Relaxed structures: Al2PAs

In strained Al2PAs, one Al atom in 18 (next to 1 As and 3 P) was replaced by Zn, Ga or Cd. All runs used one cell of 36 atoms, in which the atoms and the lattice normal to the strained plane relaxed.

Zn substituting for Al (next to 1 As and 3 P) in Al2PAs (Cm), under -3.6% of biaxial strain in the (11-20) plane ({110} on the underlying cubic axes), 1 in 18, relaxed in PBEsol (VASP):
36
Lattice="5.4861 3.1025 -6.0801 -5.4861 -3.1025 -6.0801 -8.776 6.205 0" pbc="T T T"
Al -3.212 -0.008 -10.152
P -3.329 2.338 -10.135
Al -1.125 3.066 -10.137
As -7.702 5.457 -10.132
P -2.242 -0.77 -8.113
As -6.583 2.365 -8.099
As -0.021 2.352 -8.111
Al -10.883 3.084 -8.119
Al -4.296 3.127 -8.109
P -4.435 5.452 -8.102
Al -8.804 6.152 -8.091
Al -2.234 6.155 -8.119
As -5.501 -0.753 -6.08
Al -9.799 -0.001 -6.08
Al -3.209 -0.004 -6.08
P -9.907 2.345 -6.08
P -3.323 2.343 -6.08
P 3.234 2.323 -6.08
Al -7.698 3.092 -6.08
Al -1.116 3.068 -6.08
As -7.667 5.487 -6.08
As -1.121 5.466 -6.08
Zn -5.364 6.196 -6.08
Al -3.344 9.244 -6.08
As -6.583 2.365 -4.061
Al -4.296 3.127 -4.051
P -4.435 5.452 -4.058
Al -8.804 6.152 -4.069
P -2.242 -0.77 -4.047
As -0.021 2.352 -4.049
Al -10.883 3.084 -4.041
Al -2.234 6.155 -4.042
Al -3.212 -0.008 -2.008
P -3.329 2.338 -2.025
Al -1.125 3.066 -2.023
As -7.702 5.457 -2.028

Ga substituting for Al (next to 1 As and 3 P) in Al2PAs (Cm), under -3.6% of biaxial strain in the (11-20) plane ({110} on the underlying cubic axes), 1 in 18, relaxed in PBEsol (VASP):
36
Lattice="5.4861 3.1025 -6.0688 -5.4861 -3.1025 -6.0688 -8.776 6.205 0" pbc="T T T"
Al -3.218 -0.002 -10.116
P -3.323 2.339 -10.114
Al -1.119 3.07 -10.114
As -7.694 5.455 -10.114
P -2.226 -0.765 -8.092
As -6.602 2.352 -8.093
As -0.015 2.353 -8.091
Al -10.896 3.1 -8.099
Al -4.318 3.101 -8.089
P -4.418 5.44 -8.081
Al -8.799 6.173 -8.094
Al -2.216 6.173 -8.088
As -5.505 -0.752 -6.069
Al -9.801 0 -6.069
Al -3.221 -0.005 -6.069
P -9.907 2.34 -6.069
P -3.324 2.335 -6.069
P 3.264 2.335 -6.069
Al -7.702 3.066 -6.069
Al -1.12 3.069 -6.069
As -7.702 5.45 -6.069
As -1.11 5.453 -6.069
Ga -5.424 6.204 -6.069
Al -3.31 9.273 -6.069
P -4.418 5.44 -4.057
P -2.226 -0.765 -4.046
As -6.602 2.352 -4.044
As -0.015 2.353 -4.046
Al -10.896 3.1 -4.039
Al -4.318 3.101 -4.048
Al -8.799 6.173 -4.044
Al -2.216 6.173 -4.05
Al -3.218 -0.002 -2.022
P -3.323 2.339 -2.023
Al -1.119 3.07 -2.024
As -7.694 5.455 -2.023

Cd substituting for Al (next to 1 As and 3 P) in Al2PAs (Cm), under -3.6% of biaxial strain in the (11-20) plane ({110} on the underlying cubic axes), 1 in 18, relaxed in PBEsol (VASP):
36
Lattice="5.4861 3.1025 -6.1303 -5.4861 -3.1025 -6.1303 -8.776 6.205 0" pbc="T T T"
Al -3.236 0 -10.223
P -3.327 2.337 -10.226
Al -1.122 3.069 -10.229
As -7.709 5.455 -10.22
P -4.372 5.411 -8.294
P -2.266 -0.768 -8.185
As -6.558 2.366 -8.152
As -0.039 2.357 -8.181
Al -4.269 3.102 -8.186
Al -8.831 6.162 -8.188
Al -2.196 6.156 -8.206
Al -10.888 3.087 -8.146
As -5.493 -0.74 -6.13
Al -9.805 -0.018 -6.13
Al -3.199 0.008 -6.13
P -9.904 2.329 -6.13
P -3.311 2.353 -6.13
P 3.212 2.451 -6.13
Al -7.688 3.072 -6.13
Al -1.107 3.071 -6.13
As -7.818 5.458 -6.13
As -1.134 5.468 -6.13
Cd -5.343 6.165 -6.13
Al -3.334 9.257 -6.13
P -2.266 -0.768 -4.075
As -6.558 2.366 -4.108
As -0.039 2.357 -4.079
Al -10.888 3.087 -4.114
Al -4.269 3.102 -4.075
Al -8.831 6.162 -4.072
Al -2.196 6.156 -4.054
P -4.372 5.411 -3.966
Al -3.236 0 -2.038
P -3.327 2.337 -2.034
Al -1.122 3.069 -2.032
As -7.709 5.455 -2.041
